Relaxed structures: NbP

Films of NbP with (11-20) faces were cut to different thicknesses. Each has the bulk's composition, and bare surfaces. The in-plane lattice was held at the bulk's, and all atoms relaxed.

The (11-20) surface of NbP (P-6m2), 6.6 Å film, relaxed in PBEsol (Quantum ESPRESSO):
8
Lattice="3.3208 0 0 0 5.6995 0 0 0 17.9359" pbc="T T F"
P 1.66 4.699 6.507
Nb 0 2.927 6.684
Nb 0 5.686 8.129
P 1.66 1.887 8.167
Nb 0 2.836 9.807
P 1.66 4.736 9.769
Nb 0 0.078 11.252
P 1.66 1.849 11.429

The (11-20) surface of NbP (P-6m2), 8.2 Å film, relaxed in PBEsol (Quantum ESPRESSO):
10
Lattice="3.3208 0 0 0 5.6995 0 0 0 19.5812" pbc="T T F"
P 1.66 4.694 6.523
Nb 0 2.924 6.67
Nb 0 5.683 8.145
P 1.66 1.885 8.166
Nb 0 2.865 9.791
P 1.66 4.761 9.791
P 1.66 1.885 11.415
Nb 0 5.683 11.436
Nb 0 2.924 12.912
P 1.66 4.694 13.058

The (11-20) surface of NbP (P-6m2), 9.9 Å film, relaxed in PBEsol (Quantum ESPRESSO):
12
Lattice="3.3208 0 0 0 5.6995 0 0 0 21.2265" pbc="T T F"
P 1.66 4.693 6.518
Nb 0 2.92 6.664
Nb 0 5.68 8.137
P 1.66 1.882 8.169
Nb 0 2.864 9.799
P 1.66 4.759 9.794
Nb 0 0.014 11.427
P 1.66 1.91 11.432
Nb 0 2.83 13.089
P 1.66 4.732 13.057
Nb 0 0.071 14.562
P 1.66 1.843 14.708

The (11-20) surface of NbP (P-6m2), 11.5 Å film, relaxed in PBEsol (Quantum ESPRESSO):
14
Lattice="3.3208 0 0 0 5.6995 0 0 0 22.8718" pbc="T T F"
P 1.66 4.689 6.517
Nb 0 2.915 6.662
Nb 0 5.677 8.136
P 1.66 1.88 8.17
Nb 0 2.863 9.791
P 1.66 4.759 9.802
Nb 0 0.018 11.436
P 1.66 1.913 11.436
Nb 0 2.863 13.08
P 1.66 4.759 13.069
P 1.66 1.88 14.702
Nb 0 5.677 14.736
Nb 0 2.915 16.21
P 1.66 4.689 16.355
